Relaxed structures: RuCo3

Films of RuCo3 with (11-20) faces were cut to different thicknesses. Each has the bulk's composition, and bare surfaces. The in-plane lattice was held at the bulk's, and all atoms relaxed.

The (11-20) surface of RuCo3 (P-6m2), 3.8 Å film, spin-polarized, relaxed in PBEsol:
12
Lattice="7.9531 0 0 0 4.42 0 0 0 15.5519" pbc="T T F"
Ru 3.977 3.749 6.55
Co 1.938 0.651 6.629
Co 6.015 0.651 6.629
Co 0 3.776 6.632
Co 0 1.522 7.776
Ru 3.977 1.554 7.776
Co 1.91 2.894 7.776
Co 6.043 2.894 7.776
Co 1.938 0.651 8.923
Co 6.015 0.651 8.923
Co 0 3.776 8.92
Ru 3.977 3.749 9.002

The (11-20) surface of RuCo3 (P-6m2), 5.1 Å film, spin-polarized, relaxed in PBEsol:
16
Lattice="7.9531 0 0 0 4.42 0 0 0 16.8279" pbc="T T F"
Ru 3.977 3.723 6.539
Co 1.916 0.663 6.678
Co 6.037 0.663 6.678
Co 0 3.768 6.702
Ru 3.977 1.514 7.693
Co 0 1.535 7.762
Co 1.936 2.906 7.752
Co 6.017 2.906 7.752
Co 1.936 0.696 9.075
Co 6.017 0.696 9.075
Co 0 3.745 9.066
Ru 3.977 3.724 9.135
Co 0 1.558 10.126
Co 1.916 2.873 10.15
Co 6.037 2.873 10.15
Ru 3.977 1.513 10.289

The (11-20) surface of RuCo3 (P-6m2), 6.4 Å film, spin-polarized, relaxed in PBEsol:
20
Lattice="7.9531 0 0 0 4.42 0 0 0 18.1038" pbc="T T F"
Ru 3.977 3.734 6.502
Co 1.893 0.675 6.656
Co 6.06 0.675 6.656
Co 0 3.729 6.687
Ru 3.977 1.513 7.656
Co 0 1.505 7.812
Co 1.934 2.922 7.773
Co 6.019 2.922 7.773
Co 1.964 0.736 9.052
Co 5.99 0.736 9.052
Co 0 3.699 9.052
Ru 3.977 3.678 9.052
Co 0 1.505 10.292
Co 1.934 2.922 10.33
Co 6.019 2.922 10.33
Ru 3.977 1.513 10.448
Co 1.893 0.675 11.448
Co 6.06 0.675 11.448
Co 0 3.729 11.417
Ru 3.977 3.734 11.602

The (11-20) surface of RuCo3 (P-6m2), 7.7 Å film, spin-polarized, relaxed in PBEsol:
24
Lattice="7.9531 0 0 0 4.42 0 0 0 19.3798" pbc="T T F"
Ru 3.977 3.718 6.485
Co 1.894 0.669 6.678
Co 6.059 0.669 6.678
Co 0 3.728 6.714
Ru 3.977 1.497 7.668
Co 0 1.507 7.824
Co 1.938 2.925 7.779
Co 6.015 2.925 7.779
Ru 3.977 3.691 9.035
Co 1.947 0.744 9.072
Co 6.006 0.744 9.072
Co 0 3.703 9.084
Co 0 1.493 10.296
Ru 3.977 1.481 10.345
Co 1.947 2.954 10.308
Co 6.006 2.954 10.308
Co 1.938 0.715 11.601
Co 6.015 0.715 11.601
Co 0 3.717 11.556
Ru 3.977 3.707 11.712
Co 0 1.518 12.666
Co 1.894 2.879 12.702
Co 6.059 2.879 12.702
Ru 3.977 1.508 12.895
